Relaxed structures: Mg3ZnO4

In Mg3ZnO4, every Zn atom was replaced by Cd or Hg. Each began in the structure of Mg3ZnO4, and the atoms and the lattice relaxed within its symmetry.

Mg3ZnO4 (P-6m2), relaxed in BEEF-vdW (VASP):
{"group": "P-6m2", "cell": {"a": 3.518, "c": 8.645}, "sites": [["Mg", "1e", "2/3", "1/3", 0], ["Mg", "2h", "1/3", "2/3", 0.2493], ["O", "1c", "1/3", "2/3", 0], ["O", "1d", "1/3", "2/3", 0.5], ["O", "2i", "2/3", "1/3", 0.2456], ["Zn", "1f", "2/3", "1/3", 0.5]]}

Mg3ZnO4 (P-6m2), relaxed in revTPSS (VASP):
{"group": "P-6m2", "cell": {"a": 3.497, "c": 8.492}, "sites": [["Mg", "1e", "2/3", "1/3", 0], ["Mg", "2h", "1/3", "2/3", 0.2505], ["O", "1c", "1/3", "2/3", 0], ["O", "1d", "1/3", "2/3", 0.5], ["O", "2i", "2/3", "1/3", 0.2468], ["Zn", "1f", "2/3", "1/3", 0.5]]}

Mg3ZnO4 (P-6m2), relaxed in revPBE0 (VASP):
{"group": "P-6m2", "cell": {"a": 3.5, "c": 8.514}, "sites": [["Mg", "1e", "2/3", "1/3", 0], ["Mg", "2h", "1/3", "2/3", 0.2492], ["O", "1c", "1/3", "2/3", 0], ["O", "1d", "1/3", "2/3", 0.5], ["O", "2i", "2/3", "1/3", 0.2463], ["Zn", "1f", "2/3", "1/3", 0.5]]}

Mg3CdO4 (P-6m2), relaxed in BEEF-vdW (VASP):
{"group": "P-6m2", "cell": {"a": 3.666, "c": 8.903}, "sites": [["Cd", "1f", "2/3", "1/3", 0.5], ["Mg", "1e", "2/3", "1/3", 0], ["Mg", "2h", "1/3", "2/3", 0.2368], ["O", "1c", "1/3", "2/3", 0], ["O", "1d", "1/3", "2/3", 0.5], ["O", "2i", "2/3", "1/3", 0.2319]]}

Mg3CdO4 (P-6m2), relaxed in revTPSS (VASP):
{"group": "P-6m2", "cell": {"a": 3.647, "c": 8.763}, "sites": [["Cd", "1f", "2/3", "1/3", 0.5], ["Mg", "1e", "2/3", "1/3", 0], ["Mg", "2h", "1/3", "2/3", 0.2388], ["O", "1c", "1/3", "2/3", 0], ["O", "1d", "1/3", "2/3", 0.5], ["O", "2i", "2/3", "1/3", 0.2331]]}

Mg3CdO4 (P-6m2), relaxed in revPBE0 (VASP):
{"group": "P-6m2", "cell": {"a": 3.64, "c": 8.79}, "sites": [["Cd", "1f", "2/3", "1/3", 0.5], ["Mg", "1e", "2/3", "1/3", 0], ["Mg", "2h", "1/3", "2/3", 0.2366], ["O", "1c", "1/3", "2/3", 0], ["O", "1d", "1/3", "2/3", 0.5], ["O", "2i", "2/3", "1/3", 0.2324]]}

Mg3HgO4 (P-6m2), unstable to distortion according to a learned potential, relaxed in BEEF-vdW (VASP):
{"group": "P-6m2", "cell": {"a": 3.682, "c": 9.275}, "sites": [["Hg", "1f", "2/3", "1/3", 0.5], ["Mg", "1e", "2/3", "1/3", 0], ["Mg", "2h", "1/3", "2/3", 0.2264], ["O", "1c", "1/3", "2/3", 0], ["O", "1d", "1/3", "2/3", 0.5], ["O", "2i", "2/3", "1/3", 0.2225]]}

Mg3HgO4 (P-6m2), unstable to distortion according to a learned potential, relaxed in revTPSS (VASP):
{"group": "P-6m2", "cell": {"a": 3.667, "c": 9.051}, "sites": [["Hg", "1f", "2/3", "1/3", 0.5], ["Mg", "1e", "2/3", "1/3", 0], ["Mg", "2h", "1/3", "2/3", 0.231], ["O", "1c", "1/3", "2/3", 0], ["O", "1d", "1/3", "2/3", 0.5], ["O", "2i", "2/3", "1/3", 0.2253]]}

Mg3HgO4 (P-6m2), unstable to distortion according to a learned potential, relaxed in revPBE0 (VASP):
{"group": "P-6m2", "cell": {"a": 3.644, "c": 9.167}, "sites": [["Hg", "1f", "2/3", "1/3", 0.5], ["Mg", "1e", "2/3", "1/3", 0], ["Mg", "2h", "1/3", "2/3", 0.226], ["O", "1c", "1/3", "2/3", 0], ["O", "1d", "1/3", "2/3", 0.5], ["O", "2i", "2/3", "1/3", 0.2234]]}

Mg3CdO4 (P-6m2), held on the lattice of Mg3ZnO4, relaxed in BEEF-vdW (VASP):
{"group": "P-6m2", "cell": {"a": 3.518, "c": 8.645}, "sites": [["Cd", "1f", "2/3", "1/3", 0.5], ["Mg", "1e", "2/3", "1/3", 0], ["Mg", "2h", "1/3", "2/3", 0.2385], ["O", "1c", "1/3", "2/3", 0], ["O", "1d", "1/3", "2/3", 0.5], ["O", "2i", "2/3", "1/3", 0.2325]]}

Mg3CdO4 (P-6m2), held on the lattice of Mg3ZnO4, relaxed in revTPSS (VASP):
{"group": "P-6m2", "cell": {"a": 3.497, "c": 8.492}, "sites": [["Cd", "1f", "2/3", "1/3", 0.5], ["Mg", "1e", "2/3", "1/3", 0], ["Mg", "2h", "1/3", "2/3", 0.2406], ["O", "1c", "1/3", "2/3", 0], ["O", "1d", "1/3", "2/3", 0.5], ["O", "2i", "2/3", "1/3", 0.2334]]}

Mg3CdO4 (P-6m2), held on the lattice of Mg3ZnO4, relaxed in revPBE0 (VASP):
{"group": "P-6m2", "cell": {"a": 3.5, "c": 8.514}, "sites": [["Cd", "1f", "2/3", "1/3", 0.5], ["Mg", "1e", "2/3", "1/3", 0], ["Mg", "2h", "1/3", "2/3", 0.239], ["O", "1c", "1/3", "2/3", 0], ["O", "1d", "1/3", "2/3", 0.5], ["O", "2i", "2/3", "1/3", 0.2333]]}
